Relaxed structures: LaPt2Zn4

Films of LaPt2Zn4 were cut with (001) or (100) faces. Each has the bulk's composition, and bare surfaces. Indices refer to the conventional cell of the ordered crystal (P42/mnm). The in-plane lattice was held at the bulk's, and all atoms relaxed.

The (001) surface of LaPt2Zn4 (P42/mnm), 10.5 Å film, relaxed in r2SCAN:
35
Lattice="7.6168 0 0 0 7.6168 0 0 0 21.4376" pbc="T T F"
La 0 0 6.549
Zn 4.423 1.111 6.526
Zn 6.506 3.194 6.526
Zn 1.111 4.423 6.526
Zn 3.194 6.506 6.526
Pt 2.035 2.035 6.569
Pt 5.582 5.582 6.569
La 3.808 3.808 8.447
Pt 5.939 1.678 8.542
Pt 1.678 5.939 8.542
Zn 2.652 0.691 8.67
Zn 0.691 2.652 8.67
Zn 6.925 4.965 8.67
Zn 4.965 6.925 8.67
La 0 0 10.719
Zn 4.537 1.191 10.719
Pt 2.165 2.165 10.719
Zn 6.426 3.08 10.719
Zn 1.191 4.537 10.719
Pt 5.452 5.452 10.719
Zn 3.08 6.426 10.719
Zn 2.652 0.691 12.767
Zn 0.691 2.652 12.767
Zn 6.925 4.965 12.767
Zn 4.965 6.925 12.767
Pt 5.939 1.678 12.896
Pt 1.678 5.939 12.896
La 3.808 3.808 12.991
La 0 0 14.888
Zn 4.423 1.111 14.912
Pt 2.035 2.035 14.868
Zn 6.506 3.194 14.912
Zn 1.111 4.423 14.912
Pt 5.582 5.582 14.868
Zn 3.194 6.506 14.912

The (001) surface of LaPt2Zn4 (P42/mnm), 10.5 Å film, relaxed in PBEsol:
35
Lattice="7.5511 0 0 0 7.5511 0 0 0 21.4376" pbc="T T F"
Zn 4.398 1.099 6.529
Zn 6.452 3.153 6.529
Zn 1.099 4.398 6.529
Zn 3.153 6.452 6.529
La 0 0 6.612
Pt 2.014 2.014 6.571
Pt 5.538 5.538 6.571
La 3.776 3.776 8.44
Pt 5.885 1.666 8.557
Pt 1.666 5.885 8.557
Zn 2.642 0.695 8.673
Zn 0.695 2.642 8.673
Zn 6.856 4.909 8.673
Zn 4.909 6.856 8.673
La 0 0 10.719
Zn 4.502 1.169 10.719
Pt 2.148 2.148 10.719
Zn 6.383 3.049 10.719
Zn 1.169 4.502 10.719
Pt 5.403 5.403 10.719
Zn 3.049 6.383 10.719
Zn 2.642 0.695 12.765
Zn 0.695 2.642 12.765
Zn 6.856 4.909 12.765
Zn 4.909 6.856 12.765
Pt 5.885 1.666 12.881
Pt 1.666 5.885 12.881
La 3.776 3.776 12.997
La 0 0 14.826
Zn 4.398 1.099 14.909
Pt 2.014 2.014 14.867
Zn 6.452 3.153 14.909
Zn 1.099 4.398 14.909
Pt 5.538 5.538 14.867
Zn 3.153 6.452 14.909

The (100) surface of LaPt2Zn4 (P42/mnm), 11.3 Å film, relaxed in r2SCAN:
21
Lattice="7.6168 0 0 0 4.2384 0 0 0 23.8881" pbc="T T F"
Zn 7.184 2.119 6.555
Pt 5.844 0 6.702
Zn 0.845 0 7.346
La 3.979 2.119 7.982
Zn 6.453 0 9.077
Zn 0.654 2.119 9.305
Pt 2.157 0 9.514
Pt 5.903 2.119 10.419
Zn 4.403 0 10.768
Zn 2.749 2.119 11.074
La 0 0 11.944
Zn 4.868 2.119 12.814
Zn 3.213 0 13.12
Pt 1.714 2.119 13.469
Pt 5.459 0 14.374
Zn 6.962 2.119 14.584
Zn 1.164 0 14.812
La 3.637 2.119 15.906
Zn 6.771 0 16.542
Pt 1.772 0 17.186
Zn 0.433 2.119 17.333

The (100) surface of LaPt2Zn4 (P42/mnm), 11.3 Å film, relaxed in PBEsol:
21
Lattice="7.5511 0 0 0 4.2187 0 0 0 23.8881" pbc="T T F"
Pt 5.716 0 6.744
Zn 7.072 2.109 6.702
Zn 0.842 0 7.39
La 3.933 2.109 8.05
Zn 6.407 0 9.091
Zn 0.66 2.109 9.291
Pt 2.156 0 9.559
Pt 5.873 2.109 10.427
Zn 4.394 0 10.798
Zn 2.713 2.109 11.087
La 0 0 11.944
Zn 4.839 2.109 12.801
Zn 3.157 0 13.09
Pt 1.679 2.109 13.461
Pt 5.395 0 14.329
Zn 6.891 2.109 14.597
Zn 1.144 0 14.797
La 3.618 2.109 15.838
Zn 6.709 0 16.498
Pt 1.835 0 17.144
Zn 0.479 2.109 17.186
